Monoclinic Ga4B4As6BiSb from first principles

This crystal was built from Ga2Al2P3Sb (R3m; itself made from AlP by substitution) by replacing P by As, then replacing 50% of the Sb by Bi in an ordered pattern, then replacing Al by B.

The geometry is from r2SCAN (VASP, 520 eV cutoff) under symmetry constraints. Single-point runs followed with the hybrid HSE06 (VASP). Values from PBEsol (VASP) follow a separate relaxation.

Computing times, on virtual CPUs of a shared Intel Xeon server
Method | k-points | One run
r2SCAN (VASP) | 6×4×2 | not given
r2SCAN (GPAW) | 6×4×2 | 2.8 min on 8 CPUs
PBEsol (VASP) | 6×4×2 | not given
MGGAC (VASP) | 6×4×2 | not given
HSEsol (VASP) | 3×2×1 | not given
HSE06 (VASP) | 3×2×1 | not given
One run is the wall time to compute the 16-atom cell from scratch, at fixed geometry with those k-points, plus any analysis of its bands, orbitals and charges, which differs between methods.

Spin-orbit coupling is left out of the properties listed below, though the crystal holds Bi and Sb.

Band gap (eV): r2SCAN gives 0.15, HSE06 gives 0.72, PBEsol gives 0.00
Formation energy (eV/atom): r2SCAN gives 0.005, PBEsol gives 0.100
Volume per atom (Å³): r2SCAN gives 19.65, PBEsol gives 19.46

The r2SCAN gap is so narrow that the bands may be crossed or inverted.

At 0 K, the machine-learned potential PET-OMAD-S finds no imaginary vibration in a supercell of 64 atoms.

The crystal is monoclinic (Pm). Its primitive cell in extended XYZ format, in Å:
16
Lattice="-1.9034 -3.2969 0 -5.7061 3.2944 0.0022 1.9057 -1.1003 -12.5323" pbc="T T T"
B 0 -2.198 -6.34
B -1.899 1.096 -6.327
B -0.038 0.022 -9.052
B -3.761 -0.026 -9.035
As -3.792 2.189 -0.911
As -1.917 -1.091 -0.921
As -5.705 1.096 -4.263
As -1.899 1.096 -4.263
As -0.005 0.003 -6.987
As -3.794 -0.007 -6.98
Ga 0.002 -0.001 -0.034
Ga -1.904 -1.098 -12.487
Ga -3.799 2.193 -3.348
Ga -1.904 -1.098 -3.351
Bi -3.798 2.193 -9.855
Sb -1.903 -1.099 -9.821